Relaxed structures: Zr3SnO8

In Zr3SnO8, a fraction x of the Zr atoms was replaced by Hf. Every composition used one cell of 12 atoms with 3 of these sites, and the atoms and the lattice relaxed.

Zr3SnO8 (P-43m), relaxed in r2SCAN (VASP):
{"group": "P-43m", "cell": {"a": 5.132}, "sites": [["O", "4e", 0.2224, 0.2224, 0.2224], ["O", "4e", 0.2887, 0.2887, 0.7113], ["Sn", "1a", 0, 0, 0], ["Zr", "3c", 0, 0.5, 0.5]]}

Zr3SnO8 (P-43m), relaxed in PBEsol (GPAW):
{"group": "P-43m", "cell": {"a": 5.099}, "sites": [["O", "4e", 0.2234, 0.2234, 0.2234], ["O", "4e", 0.2885, 0.2885, 0.7115], ["Sn", "1a", 0, 0, 0], ["Zr", "3c", 0, 0.5, 0.5]]}

Zr3SnO8 (P-43m), relaxed in TM (VASP):
{"group": "P-43m", "cell": {"a": 5.14}, "sites": [["O", "4e", 0.2233, 0.2233, 0.2233], ["O", "4e", 0.2883, 0.2883, 0.7117], ["Sn", "1a", 0, 0, 0], ["Zr", "3c", 0, 0.5, 0.5]]}

Zr3SnO8 (P-43m), relaxed in AM05 (SIESTA):
{"group": "P-43m", "cell": {"a": 5.13}, "sites": [["O", "4e", 0.2252, 0.2252, 0.2252], ["O", "4e", 0.2882, 0.2882, 0.7118], ["Sn", "1a", 0, 0, 0], ["Zr", "3c", 0, 0.5, 0.5]]}

HfZr2SnO8 (P-42m), relaxed in r2SCAN (VASP):
{"group": "P-42m", "cell": {"a": 5.125, "c": 5.096}, "sites": [["Hf", "1d", 0.5, 0.5, 0], ["O", "4n", 0.2215, 0.2215, 0.7739], ["O", "4n", 0.2909, 0.2909, 0.2832], ["Sn", "1a", 0, 0, 0], ["Zr", "2f", 0, 0.5, 0.5]]}

HfZr2SnO8 (P-42m), relaxed in PBEsol (GPAW):
{"group": "P-42m", "cell": {"a": 5.087, "c": 5.112}, "sites": [["Hf", "1d", 0.5, 0.5, 0], ["O", "4n", 0.2273, 0.2273, 0.7836], ["O", "4n", 0.2859, 0.2859, 0.2923], ["Sn", "1a", 0, 0, 0], ["Zr", "2f", 0, 0.5, 0.5]]}

HfZr2SnO8 (P-42m), relaxed in TM (VASP):
{"group": "P-42m", "cell": {"a": 5.13, "c": 5.112}, "sites": [["Hf", "1d", 0.5, 0.5, 0], ["O", "4n", 0.2238, 0.2238, 0.7758], ["O", "4n", 0.2898, 0.2898, 0.2848], ["Sn", "1a", 0, 0, 0], ["Zr", "2f", 0, 0.5, 0.5]]}

HfZr2SnO8 (P-42m), relaxed in HSE06 (VASP):
{"group": "P-42m", "cell": {"a": 5.106, "c": 5.088}, "sites": [["Hf", "1d", 0.5, 0.5, 0], ["O", "4n", 0.2222, 0.2222, 0.7767], ["O", "4n", 0.2903, 0.2903, 0.2856], ["Sn", "1a", 0, 0, 0], ["Zr", "2f", 0, 0.5, 0.5]]}

HfZr2SnO8 (P-42m), relaxed in AM05 (SIESTA):
{"group": "P-42m", "cell": {"a": 5.123, "c": 5.107}, "sites": [["Hf", "1d", 0.5, 0.5, 0], ["O", "4n", 0.2255, 0.2255, 0.7738], ["O", "4n", 0.2894, 0.2894, 0.2851], ["Sn", "1a", 0, 0, 0], ["Zr", "2f", 0, 0.5, 0.5]]}

Hf2ZrSnO8 (P-42m), relaxed in HSE06 (VASP):
{"group": "P-42m", "cell": {"a": 5.079, "c": 5.099}, "sites": [["Hf", "2f", 0, 0.5, 0.5], ["O", "4n", 0.2237, 0.2237, 0.2221], ["O", "4n", 0.2867, 0.2867, 0.7082], ["Sn", "1a", 0, 0, 0], ["Zr", "1d", 0.5, 0.5, 0]]}

Hf2ZrSnO8 (P-42m), relaxed in AM05 (SIESTA):
{"group": "P-42m", "cell": {"a": 5.1, "c": 5.119}, "sites": [["Hf", "2f", 0, 0.5, 0.5], ["O", "4n", 0.2266, 0.2266, 0.2253], ["O", "4n", 0.2862, 0.2862, 0.709], ["Sn", "1a", 0, 0, 0], ["Zr", "1d", 0.5, 0.5, 0]]}

Hf3SnO8 (P-43m), relaxed in TM (VASP):
{"group": "P-43m", "cell": {"a": 5.091}, "sites": [["Hf", "3c", 0, 0.5, 0.5], ["O", "4e", 0.2251, 0.2251, 0.2251], ["O", "4e", 0.2878, 0.2878, 0.7122], ["Sn", "1a", 0, 0, 0]]}

Hf3SnO8 (P-43m), relaxed in HSE06 (VASP):
{"group": "P-43m", "cell": {"a": 5.072}, "sites": [["Hf", "3c", 0, 0.5, 0.5], ["O", "4e", 0.2237, 0.2237, 0.2237], ["O", "4e", 0.2882, 0.2882, 0.7118], ["Sn", "1a", 0, 0, 0]]}

Hf3SnO8 (P-43m), relaxed in AM05 (SIESTA):
{"group": "P-43m", "cell": {"a": 5.094}, "sites": [["Hf", "3c", 0, 0.5, 0.5], ["O", "4e", 0.2267, 0.2267, 0.2267], ["O", "4e", 0.2876, 0.2876, 0.7124], ["Sn", "1a", 0, 0, 0]]}
